Relaxed structures: NiCu2Al

In NiCu2Al, every Ni atom was replaced by Co or Pt. Each began in the structure of NiCu2Al, and the atoms and the lattice relaxed within its symmetry.

NiCu2Al (R-3m), relaxed in LAK (VASP):
{"group": "R-3m", "cell": {"a": 2.646, "c": 24.836}, "sites": [["Al", "3b", 0, 0, 0.5], ["Cu", "6c", 0, 0, 0.2514], ["Ni", "3a", 0, 0, 0]]}

CoCu2Al (R-3m), spin-polarized, relaxed in PBEsol (VASP):
{"group": "R-3m", "cell": {"a": 2.591, "c": 24.744}, "sites": [["Al", "3b", 0, 0, 0.5], ["Co", "3a", 0, 0, 0], ["Cu", "6c", 0, 0, 0.2515]]}

PtCu2Al (R-3m), relaxed in PBEsol (VASP):
{"group": "R-3m", "cell": {"a": 2.721, "c": 24.809}, "sites": [["Al", "3b", 0, 0, 0.5], ["Cu", "6c", 0, 0, 0.2472], ["Pt", "3a", 0, 0, 0]]}

PtCu2Al (R-3m), relaxed in LAK (VASP):
{"group": "R-3m", "cell": {"a": 2.766, "c": 25.307}, "sites": [["Al", "3b", 0, 0, 0.5], ["Cu", "6c", 0, 0, 0.247], ["Pt", "3a", 0, 0, 0]]}

PtCu2Al (R-3m), held on the lattice of NiCu2Al, relaxed in PBEsol (VASP):
{"group": "R-3m", "cell": {"a": 2.609, "c": 24.326}, "sites": [["Al", "3b", 0, 0, 0.5], ["Cu", "6c", 0, 0, 0.2464], ["Pt", "3a", 0, 0, 0]]}
